Relaxed structures: Pb4SnSSe4

Films of Pb4SnSSe4 with (100) faces were cut to different thicknesses. Each has the bulk's composition, and bare surfaces. Indices refer to the conventional cell of the ordered crystal (I4/m). The in-plane lattice was held at the bulk's, and all atoms relaxed.

Pb4SnSSe4 (I4/m), relaxed in PBEsol (GPAW):
{"group": "I4/m", "cell": {"a": 9.527, "c": 6.033}, "sites": [["Pb", "8h", 0.0956, 0.7062, 0], ["S", "2a", 0, 0, 0], ["Se", "8h", 0.0966, 0.7045, 0.5], ["Sn", "2b", 0, 0, 0.5]]}

The (100) surface of Pb4SnSSe4 (I4/m), 4.8 Å film, relaxed in r2SCAN (VASP):
10
Lattice="9.6563 0 0 0 6.1177 0 0 0 16.9292" pbc="T T F"
Pb 9.003 0 6.555
Se 8.711 3.059 6.562
Pb 2.01 3.059 7.806
Se 1.971 0 7.851
Sn 4.828 0 8.465
S 4.828 3.059 8.465
Se 7.685 0 9.079
Pb 7.646 3.059 9.123
Pb 0.653 0 10.374
Se 0.945 3.059 10.368

The (100) surface of Pb4SnSSe4 (I4/m), 4.8 Å film, relaxed in PBEsol (GPAW):
10
Lattice="9.5268 0 0 0 6.0331 0 0 0 16.9292" pbc="T T F"
Se 8.613 3.017 6.548
Pb 8.866 0 6.587
Se 1.956 0 7.824
Pb 1.971 3.017 7.823
Sn 4.763 0 8.465
S 4.763 3.017 8.465
Se 7.57 0 9.105
Pb 7.556 3.017 9.106
Pb 0.661 0 10.342
Se 0.914 3.017 10.382

The (100) surface of Pb4SnSSe4 (I4/m), 9.5 Å film, relaxed in r2SCAN (VASP):
20
Lattice="9.6563 0 0 0 6.1177 0 0 0 21.6927" pbc="T T F"
Pb 8.761 0 6.561
Se 8.717 3.059 6.611
Se 1.777 0 7.382
Pb 1.728 3.059 7.577
Sn 4.733 0 8.543
S 4.775 3.059 8.585
Se 7.546 0 9.188
Pb 7.48 3.059 9.193
Pb 0.855 0 10.421
Se 0.989 3.059 10.531
Se 3.839 0 11.162
Pb 3.974 3.059 11.272
Pb 7.004 0 12.499
Se 6.938 3.059 12.505
S 0.053 0 13.107
Sn 0.095 3.059 13.149
Pb 3.1 0 14.116
Se 3.051 3.059 14.311
Se 5.767 0 15.081
Pb 5.723 3.059 15.132

The (100) surface of Pb4SnSSe4 (I4/m), 9.5 Å film, relaxed in PBEsol (GPAW):
20
Lattice="9.5268 0 0 0 6.0331 0 0 0 21.6927" pbc="T T F"
Pb 8.704 0 6.66
Se 8.624 3.017 6.654
Se 1.878 0 7.437
Pb 1.767 3.017 7.648
Sn 4.632 0 8.554
S 4.687 3.017 8.594
Se 7.499 0 9.246
Pb 7.403 3.017 9.222
Pb 0.835 0 10.424
Se 0.947 3.017 10.508
Se 3.816 0 11.184
Pb 3.928 3.017 11.269
Se 6.791 3.017 12.447
Pb 6.888 0 12.471
S 0.076 0 13.098
Sn 0.132 3.017 13.139
Pb 2.997 0 14.045
Se 2.885 3.017 14.256
Se 5.666 0 15.039
Pb 5.586 3.017 15.032

The (100) surface of Pb4SnSSe4 (I4/m), 14.3 Å film, relaxed in r2SCAN (VASP):
30
Lattice="9.6563 0 0 0 6.1177 0 0 0 26.4562" pbc="T T F"
Se 8.744 3.059 6.524
Pb 8.773 0 6.638
Se 1.801 0 7.472
Pb 1.777 3.059 7.521
Sn 4.738 0 8.491
S 4.794 3.059 8.526
Pb 7.534 3.059 9.183
Se 7.612 0 9.331
Pb 0.944 0 10.329
Se 0.993 3.059 10.335
Se 3.945 0 11.107
Pb 3.967 3.059 11.183
Pb 6.921 0 12.304
Se 6.872 3.059 12.286
S 0 0 13.228
Sn 0 3.059 13.228
Pb 2.736 0 14.152
Se 2.784 3.059 14.17
Se 5.712 0 15.349
Pb 5.69 3.059 15.273
Pb 8.713 0 16.127
Se 8.663 3.059 16.121
Se 2.044 0 17.125
Pb 2.122 3.059 17.273
S 4.862 3.059 17.93
Sn 4.918 0 17.965
Pb 7.879 3.059 18.936
Se 7.855 0 18.984
Pb 0.884 0 19.818
Se 0.912 3.059 19.932

The (100) surface of Pb4SnSSe4 (I4/m), 14.3 Å film, relaxed in PBEsol (GPAW):
30
Lattice="9.5268 0 0 0 6.0331 0 0 0 26.4562" pbc="T T F"
Se 8.626 3.017 6.596
Pb 8.674 0 6.727
Se 1.839 0 7.544
Pb 1.78 3.017 7.607
Sn 4.631 0 8.555
S 4.696 3.017 8.575
Pb 7.436 3.017 9.234
Se 7.529 0 9.377
Pb 0.901 0 10.382
Se 0.951 3.017 10.385
Se 3.882 0 11.193
Pb 3.899 3.017 11.23
Pb 6.799 0 12.33
Se 6.772 3.017 12.29
S 0 0 13.228
Sn 0 3.017 13.228
Pb 2.728 0 14.126
Se 2.755 3.017 14.166
Pb 5.628 3.017 15.226
Se 5.645 0 15.263
Pb 8.626 0 16.074
Se 8.575 3.017 16.071
Se 1.997 0 17.079
Pb 2.091 3.017 17.222
Sn 4.896 0 17.901
S 4.831 3.017 17.881
Pb 7.747 3.017 18.849
Se 7.687 0 18.913
Pb 0.853 0 19.729
Se 0.901 3.017 19.86

The (100) surface of Pb4SnSSe4 (I4/m), 19.1 Å film, relaxed in r2SCAN (VASP):
40
Lattice="9.6563 0 0 0 6.1177 0 0 0 31.2196" pbc="T T F"
Pb 8.641 0 6.527
Se 8.626 3.059 6.465
Se 1.652 0 7.366
Pb 1.669 3.059 7.395
Sn 4.749 0 8.38
S 4.757 3.059 8.468
Pb 7.493 3.059 9.107
Se 7.518 0 9.202
Pb 0.911 0 10.24
Se 0.97 3.059 10.24
Se 3.874 0 10.94
Pb 3.865 3.059 11.034
Se 6.847 3.059 12.341
Pb 6.854 0 12.353
S 9.552 0 13.152
Sn 9.525 3.059 13.151
Pb 2.812 0 14.199
Se 2.885 3.059 14.279
Se 5.695 0 15.153
Pb 5.71 3.059 15.176
Pb 8.775 0 16.043
Se 8.789 3.059 16.067
Se 1.943 0 16.94
Pb 2.016 3.059 17.02
Sn 4.959 0 18.069
S 4.932 3.059 18.067
Se 7.637 0 18.878
Pb 7.631 3.059 18.866
Pb 0.963 0 20.185
Se 0.954 3.059 20.279
Se 3.858 0 20.979
Pb 3.917 3.059 20.979
Se 6.966 3.059 22.017
Pb 6.992 0 22.113
S 0.071 0 22.751
Sn 0.079 3.059 22.84
Pb 3.159 0 23.824
Se 3.176 3.059 23.854
Pb 5.843 3.059 24.693
Se 5.859 0 24.754

The (100) surface of Pb4SnSSe4 (I4/m), 19.1 Å film, relaxed in PBEsol (GPAW):
40
Lattice="9.5268 0 0 0 6.0331 0 0 0 31.2196" pbc="T T F"
Se 8.589 3.017 6.585
Pb 8.658 0 6.689
Se 1.819 0 7.517
Pb 1.743 3.017 7.587
Sn 4.64 0 8.521
S 4.694 3.017 8.563
Pb 7.436 3.017 9.204
Se 7.523 0 9.317
Pb 0.882 0 10.378
Se 0.944 3.017 10.385
Se 3.867 0 11.127
Pb 3.863 3.017 11.162
Pb 6.762 0 12.368
Se 6.748 3.017 12.353
S 9.494 0 13.206
Sn 9.471 3.017 13.211
Pb 2.764 0 14.192
Se 2.811 3.017 14.242
Se 5.661 0 15.145
Pb 5.662 3.017 15.151
Pb 8.629 0 16.069
Se 8.629 3.017 16.075
Se 1.952 0 16.978
Pb 2 3.017 17.028
Sn 4.819 0 18.009
S 4.797 3.017 18.014
Se 7.542 0 18.867
Pb 7.528 3.017 18.852
Pb 0.901 0 20.058
Se 0.896 3.017 20.093
Se 3.819 0 20.835
Pb 3.882 3.017 20.841
Se 6.767 3.017 21.903
Pb 6.854 0 22.016
S 0.069 0 22.656
Sn 0.123 3.017 22.699
Pb 3.02 0 23.632
Se 2.945 3.017 23.703
Pb 5.633 3.017 24.53
Se 5.701 0 24.634
